PbSnSTe (P4/mmm)

PbSnSTe was modelled from PbSnSSe (Pmm2; itself made from PbS by substitution) by replacing Se by Te.

How was it computed?
We optimised the atoms and lattice with plane-wave LDA in VASP, keeping the symmetry. For comparison we relaxed it with the machine-learned potential PET-OMAD-S.

Computing times, on virtual CPUs of a shared server
Method | k-points | One run
LDA (VASP) | 9×9×7 | not given
MS2 (GPAW) | 9×9×7 | 3.7 min on 2 CPUs
PET-OMAD-S | n/a | under 1 s on 1 CPU
One run is the wall time to compute the 4-atom cell from scratch, at fixed geometry with those k-points, plus any analysis of its bands, orbitals and charges, which differs between methods.

A machine-learned potential finds that this structure, once disturbed, distorts and gains at least 12 meV per atom. The formation energy's elemental references include the S8 molecule.

Where are the atoms?
The crystal is tetragonal (P4/mmm). Its primitive cell in extended XYZ format, in Å:
4
Lattice="3.0286 0 -3.0286 -3.0286 0 -3.0286 0 6.1142 0" pbc="T T T"
S 2.271 3.057 -2.271
Te -0.757 0 -2.271
Sn 2.271 0 -2.271
Pb -0.757 3.057 -2.271

Sn has 2 S at 3.06 and 4 Te at 3.03 Å.

What does the calculation predict?
Method | Formation energy (eV/atom) | Volume per atom (Å³) | Bulk modulus (GPa) | Highest TO phonon at Γ (cm⁻¹)
LDA | −0.363 | 28.04 | n/a | 113
PET-OMAD-S | −0.351 | 28.78 | 51 | 106

It has no band gap in LDA.

What is known of its stability?
The polar vibrations of monochalcogenides of Ge, Sn or Pb are sensitive to the pseudopotential, the basis and, with a narrow gap or none, the k-mesh. Under one functional, two programs can differ on them by tens of cm⁻¹, and even on whether the cell is stable, so a difference between methods needn't come from the functional. At 0 K, LDA finds it unstable, with imaginary vibration at the zone centre (down to 118i cm⁻¹).